Computed properties of Al3PSbAs (Pmm2)

Al3PSbAs was derived from Al3PAs2 (Imm2; itself made from AlAs by substitution) by making a 1 + 1 superlattice of As and Sb (001) planes.

How was it computed?
We optimised the atoms and lattice with plane-wave PBEsol in our DFT code, keeping the symmetry. We then ran the hybrid PBE0@PBE (GPAW) on the result. For comparison we relaxed it with the machine-learned potential MACE-MPA-0.

Computing times, on virtual CPUs of a shared Intel Xeon (Granite Rapids) server
Method | k-points | One run
PBEsol (our DFT code) | 6×4×2 | 72 s on 1 CPU
r2SCAN (VASP) | 6×4×2 | not given
PBE0@PBE (GPAW) | 3×2×1 | not given
MACE-MPA-0 | n/a | under 1 s on 1 CPU
One run is the wall time to compute the 12-atom cell from scratch, at fixed geometry with those k-points, plus any analysis of its bands, orbitals and charges, which differs between methods.

The formation energy's elemental references include orthorhombic P.

Where are the atoms?
The crystal is orthorhombic, Pmm2 (No. 25), with a = 4.076 Å, b = 12.245 Å, c = 5.748 Å. Its sites are Al 2g (0, 0.3492, 0.007), 2h (1/2, 0.1651, 0.469), 1d (1/2, 1/2, 0.522), 1a (0, 0, 0.024); P 1b (0, 1/2, 0.750), 1c (1/2, 0, 0.246); Sb 2g (0, 0.1713, 0.751); As 2h (1/2, 0.3411, 0.252).

What is known of its stability?
At 0 K, PBEsol finds no imaginary vibration at the zone centre.

What does the calculation predict?
Method | Band gap (eV) | Formation energy (eV/atom) | Volume per atom (Å³) | Bulk modulus (GPa)
PBEsol | 0.60 | −0.341 | 23.90 | 69
PBE0@PBE | 2.02 | n/a | n/a | n/a
MACE-MPA-0 | n/a | −0.393 | 24.16 | 74

In PBEsol the gap is nearly direct in this ordered cell; the valence edge is mainly Sb p.